Tetragonal AuPd5As from first principles

AuPd5As was derived from PtPd5As (P4/mmm) by replacing Pt by Au.

How was it computed?
Structure relaxed by r2SCAN in our DFT code. Also run on that structure: the hybrid HSE06 (our DFT code). Relaxed separately: PBEsol (our DFT code).

Computing times, on virtual CPUs of a shared AMD EPYC server
Method | k-points | One run
r2SCAN (our DFT code) | 10×10×6 | 87 s on 1 CPU
PBEsol (our DFT code) | 10×10×6 | 57 s on 1 CPU
MS-B86bl (VASP) | 10×10×6 | not given
SCAN (VASP) | 10×10×6 | not given
HSE06 (our DFT code) | 8×8×5 | 54 s on 6 CPUs
One run is the wall time to compute the 7-atom cell from scratch, at fixed geometry with those k-points, plus any analysis of its bands, orbitals and charges, which differs between methods.

The resistivity is only the part that phonons cause in a perfect, ordered crystal, by the Boltzmann equation with harmonic phonons and no thermal expansion. In tests, half of 74 compounds measured 1.1 to 2 times r2SCAN's value, or 1.2 to 2.1 times PBEsol's, in part from their defects. A quarter measured more, carbides often several times as much, and a few about a third less than was computed. Spin-orbit coupling is left out, and can matter with Au: in tests with Ta, W, Re, Ir and Pt, leaving it out put the resistivity 4 to 36% low. The mean over directions is the inverse of the mean conductivity, and is near a polycrystal's value. HSE06 tends to make a metal's bands too wide and its moments too large, so a GGA is often nearer to measurement. The density of states is a broadened average over interpolated bands, and can be 20% or more from the value at the Fermi level itself.

Where are the atoms?
The crystal is tetragonal (P4/mmm). Its primitive cell in extended XYZ format, in Å:
7
Lattice="3.9943 0 0 0 3.9943 0 0 0 7.0032" pbc="T T T"
As 0 0 3.502
Pd 0 0 0
Pd 0 1.997 2.026
Pd 0 1.997 4.977
Pd 1.997 0 2.026
Pd 1.997 0 4.977
Au 1.997 1.997 0

What does the calculation predict?
Property | r2SCAN | HSE06 | PBEsol
Formation energy (eV/atom) | −0.272 | n/a | −0.250
Volume per atom (Å³) | 15.96 | n/a | 15.57
Resistivity from phonons at 300 K (mean over directions), in μΩ cm | 8.50 | n/a | 7.89
Bulk modulus (GPa) | n/a | n/a | 182
Density of states at E_F (states/eV per atom) | 0.44 | 0.36 | 0.47

It has no band gap in r2SCAN. It has none in HSE06 either.

What is known of its stability?
At 0 K, r2SCAN finds no imaginary vibration in a supercell of 126 atoms.